Computed properties of TiTaNb2N4 (P4mm)

TiTaNb2N4 was modelled from HfTaNb2N4 (P4mm; itself made from NbN by substitution) by replacing Hf by Ti.

Our DFT code relaxed the cell in r2SCAN, with our DFT code's soft PAW datasets, plane waves to 500 eV, Gaussian smearing of 0.1 eV. A copy was also relaxed with PBEsol (our DFT code) and the machine-learned potential PET-OMat-S.

Computing times, on virtual CPUs of a shared Intel Xeon (Granite Rapids) server
Method | k-points | One run
r2SCAN (our DFT code) | 11×11×4 | 1.7 min on 1 CPU
r2SCAN (VASP) | 11×11×4 | not given
PBEsol (our DFT code) | 11×11×4 | 70 s on 1 CPU
r2SCAN+SOC (our DFT code) | 11×11×4 | 7.7 min on 1 CPU
PET-OMat-S | n/a | under 1 s on 1 CPU
One run is the wall time to compute the 8-atom cell from scratch, at fixed geometry with those k-points, plus any analysis of its bands, orbitals and charges, which differs between methods.

The density of states is a broadened average over interpolated bands, and can be 20% or more from the value at the Fermi level itself.

The crystal is tetragonal (P4mm). Its primitive cell in fractional coordinates:
a, b, c = 3.058, 3.058, 8.926 Å; α, β, γ = 90°, 90°, 90°
N 0 0 0.9863
N 0.5 0.5 0.7565
N 0 0 0.4875
N 0.5 0.5 0.2679
Nb 0 0 0.7319
Nb 0.5 0.5 0.0157
Ti 0.5 0.5 0.5124
Ta 0 0 0.2419

Property | r2SCAN | PBEsol | PET-OMat-S
Formation energy (eV/atom) | −1.313 | −1.341 | −1.162
Volume per atom (Å³) | 10.43 | 10.23 | 10.68
Bulk modulus (GPa) | n/a | 329 | 289
Density of states at E_F (states/eV per atom) | 0.43 | 0.44 | n/a
Shear modulus (GPa) | n/a | 145 | 117
Debye temperature from elasticity (K) | n/a | 597 | 542
Highest phonon at Γ (cm⁻¹) | n/a | 621 | 585

It has no band gap in r2SCAN, and the states at the Fermi level are mainly Nb d and Ti d.

At 0 K, PET-OMat-S finds no imaginary vibration in a supercell of 32 atoms.